Relaxed structures: NiFe

Films of NiFe with (001) faces were cut to different thicknesses. Each has the bulk's composition, and bare surfaces. Indices refer to the conventional cell of the ordered crystal (C2/m). On the cubic axes of the simpler crystal in which Fe and Ni aren't told apart, (001) is of the type {311}. The in-plane lattice was held at the bulk's, and all atoms relaxed.

The (001) surface of NiFe (C2/m), 4.3 Å film, spin-polarized, relaxed in PBEsol (VASP):
4
Lattice="4.2814 0 0 -0.7164 2.3709 0 0 0 16.0656" pbc="T T F"
Fe 2.143 1.941 6.624
Ni 0.03 1.303 7.412
Ni 2.088 0.631 8.654
Fe 3.539 2.363 9.442

The (001) surface of NiFe (C2/m), 8.5 Å film, spin-polarized, relaxed in PBEsol (VASP):
8
Lattice="4.2814 0 0 -0.7164 2.3709 0 0 0 20.3215" pbc="T T F"
Fe 2.129 1.937 6.593
Ni 0.011 1.297 7.427
Ni 2.097 0.634 8.622
Fe 3.547 2.365 9.537
Fe 1.412 1.72 10.785
Ni 3.578 1.081 11.699
Ni 1.383 0.418 12.894
Fe 2.83 2.149 13.729

The (001) surface of NiFe (C2/m), 12.8 Å film, spin-polarized, relaxed in PBEsol (VASP):
12
Lattice="4.2814 0 0 -0.7164 2.3709 0 0 0 24.5774" pbc="T T F"
Fe 2.135 1.939 6.589
Ni 0.015 1.298 7.43
Ni 2.102 0.635 8.616
Fe 3.55 2.366 9.543
Fe 1.41 1.72 10.768
Ni 3.564 1.077 11.71
Ni 1.387 0.419 12.868
Fe 2.825 2.147 13.81
Fe 0.685 1.501 15.034
Ni 2.849 0.861 15.961
Ni 0.655 0.198 17.147
Fe 2.101 1.928 17.988

The (001) surface of NiFe (C2/m), 17.0 Å film, spin-polarized, relaxed in PBEsol (VASP):
16
Lattice="4.2814 0 0 -0.7164 2.3709 0 0 0 28.8333" pbc="T T F"
Fe 2.134 1.939 6.59
Ni 0.015 1.298 7.431
Ni 2.102 0.635 8.615
Fe 3.55 2.366 9.544
Fe 1.41 1.72 10.764
Ni 3.564 1.077 11.712
Ni 1.389 0.42 12.861
Fe 2.826 2.148 13.817
Fe 0.686 1.501 15.016
Ni 2.838 0.858 15.972
Ni 0.664 0.201 17.122
Fe 2.102 1.929 18.069
Fe -0.038 1.282 19.289
Ni 2.126 0.642 20.218
Ni 3.497 2.35 21.402
Fe 1.377 1.71 22.244
